LiLaPdSi (F-43m)

This crystal was derived from LiScPdSi (F-43m) by replacing Sc by La.

How was it computed?
We optimised the atoms and lattice with plane-wave r2SCAN in our DFT code, keeping the symmetry. We then ran RPA@r2SCAN (VASP) on the result. For comparison we relaxed it with the hybrid HSE06 (our DFT code) and PBEsol (our DFT code).

Computing times, on virtual CPUs of a shared AMD EPYC server
Method | k-points | One run
r2SCAN (our DFT code) | 8×8×8 | 23 s on 1 CPU
PBEsol (our DFT code) | 8×8×8 | 15 s on 1 CPU
r2SCAN+D3(BJ) (our DFT code) | 8×8×8 | 14 s on 1 CPU
DD-PBE0 (our DFT code) | 4×4×4 | 25 s on 1 CPU
HSE06 (our DFT code) | 4×4×4 | 26 s on 1 CPU
RPA@r2SCAN (VASP) | n/a | not given
PBEsol+DMFT (w2dynamics) | 16×16×16 | not given
One run is the wall time to compute the 4-atom cell from scratch, at fixed geometry with those k-points, plus any analysis of its bands, orbitals and charges, which differs between methods. One run of DD-PBE0 (our DFT code) leaves out the run for its permittivity. Semilocal runs correct the energies, forces and stresses of HSE06 (our DFT code) for a coarse k-mesh, and a single run's time leaves them out. The RPA's time for a cell covers about twenty starts of its program, on the primitive cell and several k-meshes, which count as one run. DMFT's k-points and times are for primitive cells, which can have fewer atoms, and one run covers its bands and all the iterations of its loop.

A machine-learned potential finds that this structure, once disturbed, distorts and gains at least 89 meV per atom. The RPA's numerical error is about 5 meV per atom in a crystal with a clear gap and 15 in one without, or at times three times that, so it doesn't resolve smaller differences. The HSE06 k-mesh is coarse, which can put its gap about 0.05 eV off.

Where are the atoms?
The crystal is cubic (F-43m). Its primitive cell in POSCAR format:
LiLaPdSi
1.0
0 3.352 3.352
3.352 0 3.352
3.352 3.352 0
Li Si La Pd
1 1 1 1
Direct
0 0 0
0.25 0.25 0.25
0.75 0.75 0.75
0.5 0.5 0.5

What does the calculation predict?
Property | r2SCAN | HSE06 | PBEsol | RPA@r2SCAN
Band gap (eV) | 0.46 | 0.59 | 0.48 | n/a
Formation energy (eV/atom) | −0.612 | −0.702 | −0.605 | −0.585
Volume per atom (Å³) | 18.83 | 18.70 | 18.21 | n/a
Bulk modulus (GPa) | n/a | 86 | 91 | n/a
Harmonic-mean electron mass (m_e) | 0.406 | 0.357 | 0.431 | n/a
Harmonic-mean hole mass (m_e) | 0.22 | 0.21 | 0.27 | n/a

In r2SCAN the gap is indirect; the valence edge is mainly La d; the conduction edge is mainly La d and Pd d. LDA in the program GPAW has no result, as it didn't converge within the allowed steps. Dynamical mean-field theory (PBEsol+DMFT in w2dynamics; U = 5.1 eV and J = 0.7 eV on Pd d; no 4f states) describes the paramagnet at 600 K. Such results depend on U and J, and a gap is typically 0.6 eV off. The paramagnet is an insulator, whose states are 12% Pd d just below the gap and 17% just above. It has a gap of about 0.4 eV and no large unscreened d moment.

What is known of its stability?
At 0 K, r2SCAN finds no imaginary vibration at the zone centre, though the machine-learned potential SevenNet-0 finds it unstable against strain.